Relaxed structures: Hf3ZrS8

Sheets with different numbers of (100) layers were taken from layered Hf3ZrS8, stacked as in the bulk. Indices refer to the conventional cell of the ordered crystal (C2/m). On the hexagonal axes of the simpler crystal in which Zr and Hf aren't told apart, (100) is of the type {0001}. Each sheet stands free in vacuum, and its atoms and in-plane lattice relaxed.

Hf3ZrS8 (C2/m), relaxed in PBE+D3(BJ) (GPAW):
{"group": "C2/m", "cell": {"a": 13.084, "b": 3.614, "c": 12.512, "beta": 118.55}, "sites": [["Hf", "2b", 0, 0.5, 0], ["Hf", "4i", 0, 0, 0.2496], ["S", "4i", 0.1267, 0, 0.9803], ["S", "4i", 0.1268, 0.5, 0.7312], ["S", "4i", 0.1268, 0.5, 0.2298], ["S", "4i", 0.1272, 0, 0.4791], ["Zr", "2d", 0, 0.5, 0.5]]}

A sheet of Hf3ZrS8 (C2/m), 1 layer, relaxed in PBE+D3(BJ) (GPAW):
12
Lattice="12.5496 0 0 0 3.628 0 0 0 15.9246" pbc="T T F"
S 5.212 0 6.505
S 11.51 0 6.504
S 2.091 1.814 6.51
S 8.38 1.814 6.501
Hf 3.131 0 7.968
Hf 9.418 0 7.956
Hf 0 1.814 7.962
Zr 6.275 1.814 7.962
S 1.039 0 9.42
S 7.338 0 9.42
S 4.17 1.814 9.424
S 10.458 1.814 9.414

A sheet of Hf3ZrS8 (C2/m), 2 layers, relaxed in PBE+D3(BJ) (GPAW):
24
Lattice="12.529 0 0 0 3.6221 0 0 0 21.6693" pbc="T T F"
S 5.207 0 6.487
S 11.489 0 6.485
S 2.087 1.811 6.487
S 8.364 1.811 6.485
Hf 3.126 0 7.946
Hf 9.402 0 7.941
Hf 0 1.811 7.943
Zr 6.263 1.811 7.951
S 1.038 0 9.399
S 7.325 0 9.407
S 4.16 1.811 9.404
S 10.443 1.811 9.398
S 5.217 0 12.271
S 11.5 0 12.265
S 2.092 1.811 12.27
S 8.334 1.811 12.262
Hf 3.131 0 13.726
Zr 9.396 0 13.718
Hf 0.004 1.811 13.723
Hf 6.258 1.811 13.728
S 1.044 0 15.182
S 7.295 0 15.184
S 4.171 1.811 15.184
S 10.453 1.811 15.182
